Relaxed structures: La2Pt6Ga

In La2Pt6Ga, a fraction x of the Pt atoms was replaced by Pd. Every composition used one cell of 9 atoms with 6 of these sites, and the atoms and the lattice relaxed.

La2Pt6Ga (C2/m), relaxed in PBEsol (VASP):
{"group": "C2/m", "cell": {"a": 9.719, "b": 5.636, "c": 6.311, "beta": 103.79}, "sites": [["Ga", "2a", 0, 0, 0], ["La", "4i", 0.1422, 0.5, 0.847], ["Pt", "4i", 0.118, 0, 0.6865], ["Pt", "8j", 0.1361, 0.2566, 0.3154]]}

La2Pd2Pt4Ga (C2), relaxed in PBEsol (VASP):
{"group": "C2", "cell": {"a": 9.731, "b": 5.679, "c": 6.236, "beta": 103.94}, "sites": [["Ga", "2a", 0, 0.9963, 0], ["La", "4c", 0.1429, 0.5025, 0.8399], ["Pd", "4c", 0.1334, 0.2568, 0.3185], ["Pt", "4c", 0.1211, 0.0001, 0.6903], ["Pt", "4c", 0.1353, 0.7424, 0.3163]]}

La2Pd4Pt2Ga (C2/m), relaxed in PBEsol (VASP):
{"group": "C2/m", "cell": {"a": 9.737, "b": 5.69, "c": 6.205, "beta": 104.27}, "sites": [["Ga", "2a", 0, 0, 0], ["La", "4i", 0.144, 0.5, 0.8346], ["Pd", "8j", 0.1323, 0.2567, 0.3205], ["Pt", "4i", 0.1247, 0, 0.696]]}

La2Pd5PtGa (Cm), relaxed in PBEsol (VASP):
{"group": "Cm", "cell": {"a": 9.779, "b": 5.678, "c": 6.184, "beta": 104.25}, "sites": [["Ga", "2a", 0.0013, 0, 0.0005], ["La", "2a", 0.14, 0.5, 0.828], ["La", "2a", 0.3565, 0, 0.168], ["Pd", "2a", 0.3793, 0.5, 0.3089], ["Pd", "4b", 0.1336, 0.258, 0.3178], ["Pd", "4b", 0.366, 0.2437, 0.6825], ["Pt", "2a", 0.1238, 0, 0.6939]]}

La2Pd6Ga (C2/m), relaxed in PBEsol (VASP):
{"group": "C2/m", "cell": {"a": 9.824, "b": 5.664, "c": 6.162, "beta": 104.19}, "sites": [["Ga", "2a", 0, 0, 0], ["La", "4i", 0.1392, 0.5, 0.8251], ["Pd", "4i", 0.12, 0, 0.689], ["Pd", "8j", 0.1355, 0.2574, 0.3144]]}
